Relaxed structures: TiAlO3

A uniaxial stress strained TiAlO3 along [1-100]. Positive strain is tensile. The atoms and the rest of the lattice relaxed, so that the only stress is the imposed one.

TiAlO3 (R3c), +1% uniaxial strain along [1-100], spin-polarized, relaxed in PBEsol (Quantum ESPRESSO):
{"group": "Cc", "cell": {"a": 8.683, "b": 4.94, "c": 5.289, "beta": 122.94}, "sites": [["Al", "4a", 0.3985, 0.2497, 0.9479], ["O", "4a", 0.1558, 0.1214, 0.7451], ["O", "4a", 0.3556, 0.4214, 0.2453], ["O", "4a", 0.483, 0.0517, 0.7435], ["Ti", "4a", 0.1072, 0.2512, 0.0683]]}

TiAlO3 (R3c), +2% uniaxial strain along [1-100], spin-polarized, relaxed in PBEsol (Quantum ESPRESSO):
{"group": "Cc", "cell": {"a": 8.769, "b": 4.916, "c": 5.287, "beta": 123.07}, "sites": [["Al", "4a", 0.3975, 0.2493, 0.9473], ["O", "4a", 0.1558, 0.1213, 0.7456], ["O", "4a", 0.356, 0.4207, 0.2457], ["O", "4a", 0.4824, 0.0525, 0.7425], ["Ti", "4a", 0.1083, 0.2524, 0.0688]]}

TiAlO3 (R3c), +3% uniaxial strain along [1-100], spin-polarized, relaxed in PBEsol (Quantum ESPRESSO):
{"group": "Cc", "cell": {"a": 8.855, "b": 4.892, "c": 5.284, "beta": 123.18}, "sites": [["Al", "4a", 0.3964, 0.249, 0.9467], ["O", "4a", 0.1559, 0.121, 0.7463], ["O", "4a", 0.3564, 0.4201, 0.246], ["O", "4a", 0.482, 0.0531, 0.7417], ["Ti", "4a", 0.1093, 0.2535, 0.0692]]}

TiAlO3 (R3c), +3% uniaxial strain along [1-100], other dimensions held, spin-polarized, relaxed in PBEsol (Quantum ESPRESSO):
{"group": "Cc", "cell": {"a": 8.855, "b": 4.963, "c": 5.338, "beta": 123.57}, "sites": [["Al", "4a", 0.3974, 0.249, 0.9461], ["O", "4a", 0.1557, 0.1202, 0.7469], ["O", "4a", 0.3558, 0.4208, 0.2459], ["O", "4a", 0.4834, 0.052, 0.7435], ["Ti", "4a", 0.1078, 0.2521, 0.0676]]}
